Relaxed structures: Ta5NbV2C8

A uniaxial stress strained Ta5NbV2C8 along [100]. Positive strain is tensile. Indices refer to the conventional cell of the ordered crystal (P2/m). The atoms and the rest of the lattice relaxed, so that the only stress is the imposed one.

Ta5NbV2C8 (P2/m), relaxed in PBE (VASP):
{"group": "P2/m", "cell": {"a": 6.236, "b": 3.132, "c": 8.813, "beta": 90.05}, "sites": [["C", "2m", 0.0056, 0, 0.2501], ["C", "2m", 0.4935, 0, 0.2508], ["C", "2n", 0.2483, 0.5, 0.0034], ["C", "2n", 0.2499, 0.5, 0.4971], ["Nb", "1d", 0.5, 0, 0], ["Ta", "1a", 0, 0, 0], ["Ta", "1c", 0, 0, 0.5], ["Ta", "1g", 0.5, 0, 0.5], ["Ta", "2n", 0.2514, 0.5, 0.7513], ["V", "2n", 0.2513, 0.5, 0.2486]]}

Ta5NbV2C8 (P2/m), +0.5% uniaxial strain along [100], relaxed in r2SCAN (VASP):
{"group": "P2/m", "cell": {"a": 6.256, "b": 3.12, "c": 8.789, "beta": 90.05}, "sites": [["C", "2m", 0.0049, 0, 0.2501], ["C", "2m", 0.4941, 0, 0.251], ["C", "2n", 0.2478, 0.5, 0.0032], ["C", "2n", 0.2498, 0.5, 0.4973], ["Nb", "1d", 0.5, 0, 0], ["Ta", "1a", 0, 0, 0], ["Ta", "1c", 0, 0, 0.5], ["Ta", "1g", 0.5, 0, 0.5], ["Ta", "2n", 0.2517, 0.5, 0.7514], ["V", "2n", 0.2516, 0.5, 0.2486]]}

Ta5NbV2C8 (P2/m), +0.5% uniaxial strain along [100], relaxed in PBE (VASP):
{"group": "P2/m", "cell": {"a": 6.268, "b": 3.126, "c": 8.808, "beta": 90.05}, "sites": [["C", "2m", 0.0054, 0, 0.2501], ["C", "2m", 0.4937, 0, 0.2508], ["C", "2n", 0.2483, 0.5, 0.0034], ["C", "2n", 0.2499, 0.5, 0.497], ["Nb", "1d", 0.5, 0, 0], ["Ta", "1a", 0, 0, 0], ["Ta", "1c", 0, 0, 0.5], ["Ta", "1g", 0.5, 0, 0.5], ["Ta", "2n", 0.2513, 0.5, 0.7513], ["V", "2n", 0.2511, 0.5, 0.2486]]}

Ta5NbV2C8 (P2/m), +1% uniaxial strain along [100], relaxed in r2SCAN (VASP):
{"group": "P2/m", "cell": {"a": 6.287, "b": 3.115, "c": 8.785, "beta": 90.05}, "sites": [["C", "2m", 0.0046, 0, 0.2501], ["C", "2m", 0.4943, 0, 0.251], ["C", "2n", 0.2477, 0.5, 0.0032], ["C", "2n", 0.2498, 0.5, 0.4973], ["Nb", "1d", 0.5, 0, 0], ["Ta", "1a", 0, 0, 0], ["Ta", "1c", 0, 0, 0.5], ["Ta", "1g", 0.5, 0, 0.5], ["Ta", "2n", 0.2518, 0.5, 0.7514], ["V", "2n", 0.2519, 0.5, 0.2486]]}

Ta5NbV2C8 (P2/m), +1% uniaxial strain along [100], relaxed in PBE (VASP):
{"group": "P2/m", "cell": {"a": 6.299, "b": 3.121, "c": 8.803, "beta": 90.05}, "sites": [["C", "2m", 0.0052, 0, 0.2501], ["C", "2m", 0.4938, 0, 0.2508], ["C", "2n", 0.2482, 0.5, 0.0034], ["C", "2n", 0.2499, 0.5, 0.497], ["Nb", "1d", 0.5, 0, 0], ["Ta", "1a", 0, 0, 0], ["Ta", "1c", 0, 0, 0.5], ["Ta", "1g", 0.5, 0, 0.5], ["Ta", "2n", 0.2516, 0.5, 0.7513], ["V", "2n", 0.2516, 0.5, 0.2486]]}

Ta5NbV2C8 (P2/m), +1.5% uniaxial strain along [100], relaxed in r2SCAN (VASP):
{"group": "P2/m", "cell": {"a": 6.318, "b": 3.11, "c": 8.78, "beta": 90.05}, "sites": [["C", "2m", 0.0044, 0, 0.2501], ["C", "2m", 0.4944, 0, 0.251], ["C", "2n", 0.2476, 0.5, 0.0032], ["C", "2n", 0.2498, 0.5, 0.4972], ["Nb", "1d", 0.5, 0, 0], ["Ta", "1a", 0, 0, 0], ["Ta", "1c", 0, 0, 0.5], ["Ta", "1g", 0.5, 0, 0.5], ["Ta", "2n", 0.2519, 0.5, 0.7513], ["V", "2n", 0.2521, 0.5, 0.2486]]}

Ta5NbV2C8 (P2/m), +1.5% uniaxial strain along [100], relaxed in PBE (VASP):
{"group": "P2/m", "cell": {"a": 6.33, "b": 3.116, "c": 8.8, "beta": 90.05}, "sites": [["C", "2m", 0.005, 0, 0.2501], ["C", "2m", 0.4939, 0, 0.2507], ["C", "2n", 0.2481, 0.5, 0.0035], ["C", "2n", 0.2499, 0.5, 0.4969], ["Nb", "1d", 0.5, 0, 0], ["Ta", "1a", 0, 0, 0], ["Ta", "1c", 0, 0, 0.5], ["Ta", "1g", 0.5, 0, 0.5], ["Ta", "2n", 0.2517, 0.5, 0.7513], ["V", "2n", 0.2517, 0.5, 0.2486]]}

Ta5NbV2C8 (P2/m), +1.5% uniaxial strain along [100], other dimensions held, relaxed in r2SCAN (VASP):
{"group": "P2/m", "cell": {"a": 6.318, "b": 3.125, "c": 8.794, "beta": 90.05}, "sites": [["C", "2m", 0.0041, 0, 0.2501], ["C", "2m", 0.4947, 0, 0.251], ["C", "2n", 0.2475, 0.5, 0.0031], ["C", "2n", 0.2498, 0.5, 0.4973], ["Nb", "1d", 0.5, 0, 0], ["Ta", "1a", 0, 0, 0], ["Ta", "1c", 0, 0, 0.5], ["Ta", "1g", 0.5, 0, 0.5], ["Ta", "2n", 0.252, 0.5, 0.7514], ["V", "2n", 0.2522, 0.5, 0.2486]]}

Ta5NbV2C8 (P2/m), +1.5% uniaxial strain along [100], other dimensions held, relaxed in PBE (VASP):
{"group": "P2/m", "cell": {"a": 6.33, "b": 3.132, "c": 8.812, "beta": 90.05}, "sites": [["C", "2m", 0.0048, 0, 0.2501], ["C", "2m", 0.4941, 0, 0.2508], ["C", "2n", 0.2481, 0.5, 0.0034], ["C", "2n", 0.2499, 0.5, 0.497], ["Nb", "1d", 0.5, 0, 0], ["Ta", "1a", 0, 0, 0], ["Ta", "1c", 0, 0, 0.5], ["Ta", "1g", 0.5, 0, 0.5], ["Ta", "2n", 0.2517, 0.5, 0.7513], ["V", "2n", 0.2517, 0.5, 0.2486]]}
